Relaxed structures: Mn2N

Biaxial strain was applied to Mn2N in the (001) plane. Positive strain is tensile. The atoms and the rest of the lattice relaxed, so that the only stress is the imposed one.

Mn2N (Pnnm), spin-polarized, relaxed in MS0 (VASP):
{"group": "Pnnm", "cell": {"a": 4.304, "b": 4.956, "c": 2.769}, "sites": [["Mn", "4g", 0.2457, 0.3388, 0], ["N", "2a", 0, 0, 0]]}

Mn2N (Pnnm), -1% biaxial strain in the (001) plane, spin-polarized, relaxed in r2SCAN (VASP):
{"group": "Pnnm", "cell": {"a": 4.337, "b": 4.874, "c": 2.801}, "sites": [["Mn", "4g", 0.246, 0.3362, 0], ["N", "2a", 0, 0, 0]]}

Mn2N (Pnnm), -1% biaxial strain in the (001) plane, spin-polarized, relaxed in PBEsol (Quantum ESPRESSO):
{"group": "Pnnm", "cell": {"a": 4.279, "b": 4.635, "c": 2.781}, "sites": [["Mn", "4g", 0.2461, 0.8345, 0.5], ["N", "2a", 0, 0, 0]]}

Mn2N (Pnnm), -1% biaxial strain in the (001) plane, spin-polarized, relaxed in MS0 (VASP):
{"group": "Pnnm", "cell": {"a": 4.258, "b": 4.911, "c": 2.782}, "sites": [["Mn", "4g", 0.2438, 0.3394, 0], ["N", "2a", 0, 0, 0]]}

Mn2N (Pnnm), +1% biaxial strain in the (001) plane, spin-polarized, relaxed in r2SCAN (VASP):
{"group": "Pnnm", "cell": {"a": 4.424, "b": 4.972, "c": 2.774}, "sites": [["Mn", "4g", 0.2477, 0.3361, 0], ["N", "2a", 0, 0, 0]]}

Mn2N (Pnnm), +1% biaxial strain in the (001) plane, spin-polarized, relaxed in PBEsol (Quantum ESPRESSO):
{"group": "Pnnm", "cell": {"a": 4.365, "b": 4.729, "c": 2.738}, "sites": [["Mn", "4g", 0.2451, 0.8317, 0.5], ["N", "2a", 0, 0, 0]]}

Mn2N (Pnnm), +1% biaxial strain in the (001) plane, spin-polarized, relaxed in MS0 (VASP):
{"group": "Pnnm", "cell": {"a": 4.344, "b": 5.011, "c": 2.755}, "sites": [["Mn", "4g", 0.2454, 0.3392, 0], ["N", "2a", 0, 0, 0]]}

Mn2N (Pnnm), +2% biaxial strain in the (001) plane, spin-polarized, relaxed in r2SCAN (VASP):
{"group": "Pnnm", "cell": {"a": 4.468, "b": 5.022, "c": 2.763}, "sites": [["Mn", "4g", 0.249, 0.3362, 0], ["N", "2a", 0, 0, 0]]}

Mn2N (Pnnm), +2% biaxial strain in the (001) plane, spin-polarized, relaxed in PBEsol (Quantum ESPRESSO):
{"group": "Pnnm", "cell": {"a": 4.409, "b": 4.776, "c": 2.717}, "sites": [["Mn", "4g", 0.245, 0.8308, 0.5], ["N", "2a", 0, 0, 0]]}

Mn2N (Pnnm), +2% biaxial strain in the (001) plane, spin-polarized, relaxed in MS0 (VASP):
{"group": "Pnnm", "cell": {"a": 4.387, "b": 5.06, "c": 2.741}, "sites": [["Mn", "4g", 0.2457, 0.3402, 0], ["N", "2a", 0, 0, 0]]}

Mn2N (Pnnm), +2% biaxial strain in the (001) plane, other dimensions held, spin-polarized, relaxed in r2SCAN (VASP):
{"group": "Pnnm", "cell": {"a": 4.468, "b": 5.022, "c": 2.787}, "sites": [["Mn", "4g", 0.25, 0.3361, 0], ["N", "2a", 0, 0, 0]]}

Mn2N (Pnnm), +2% biaxial strain in the (001) plane, other dimensions held, spin-polarized, relaxed in PBEsol (Quantum ESPRESSO):
{"group": "Pnnm", "cell": {"a": 4.409, "b": 4.776, "c": 2.759}, "sites": [["Mn", "4g", 0.2427, 0.8308, 0.5], ["N", "2a", 0, 0, 0]]}

Mn2N (Pnnm), +2% biaxial strain in the (001) plane, other dimensions held, spin-polarized, relaxed in MS0 (VASP):
{"group": "Pnnm", "cell": {"a": 4.387, "b": 5.06, "c": 2.767}, "sites": [["Mn", "4g", 0.2459, 0.3402, 0], ["N", "2a", 0, 0, 0]]}
